Computed properties of KLiP2N4 (I-4)

This crystal was modelled from NaLiP2N4 (I-4; itself made from NaPN2 by substitution) by replacing Na by K.

How was it computed?
PBEsol: plane-wave DFT (our DFT code), gave the structure
PBE0@PBE: hybrid DFT (GPAW), at the PBEsol geometry
MACE-MPA-0: machine-learned potential, relaxed for itself

Computing times, on virtual CPUs of a shared Intel Xeon (Granite Rapids) server
Method | k-points | One run
PBEsol (our DFT code) | 8×8×8 | 44 s on 1 CPU
PBE0@PBE (GPAW) | 4×4×4 | not given
MACE-MPA-0 | n/a | under 1 s on 1 CPU
One run is the wall time to compute the 8-atom cell from scratch, at fixed geometry with those k-points, plus any analysis of its bands, orbitals and charges, which differs between methods.

A machine-learned potential finds that this structure, once disturbed, distorts and gains at least 56 meV per atom. The formation energy's elemental references include orthorhombic P.

Where are the atoms?
data_KLiP2N4
_symmetry_space_group_name_H-M 'I-4'
_symmetry_Int_Tables_number 82
_cell_length_a 5.046
_cell_length_b 5.046
_cell_length_c 7.092
_cell_angle_alpha 90
_cell_angle_beta 90
_cell_angle_gamma 90
loop_
_atom_site_label
_atom_site_fract_x
_atom_site_fract_y
_atom_site_fract_z
Li1 0 0 0.5
N1 0.1134 0.7416 0.1177
K1 0.5 0 0.25
P1 0 0 0
P2 0 0.5 0.25

K has 4 N at 2.53 Å; Li has 4 N at 2.45 Å; P has 4 N at 1.64 to 1.65 Å.

What does the calculation predict?
Band gap (eV): PBEsol gives 4.30, PBE0@PBE gives 6.50
Formation energy (eV/atom): PBEsol gives −0.675, MACE-MPA-0 gives −0.612
Volume per atom (Å³): PBEsol gives 11.29, MACE-MPA-0 gives 11.31
Harmonic-mean electron mass (m_e): PBEsol gives 2.524
Harmonic-mean hole mass (m_e): PBEsol gives 1.90
Mean electronic permittivity: PBEsol gives 4.31

In PBEsol the gap is direct; the valence edge is mainly N p; the conduction edge is mainly P p.

What is known of its stability?
At 0 K, PBEsol finds it unstable, with imaginary vibration at the zone centre (down to 61i cm⁻¹).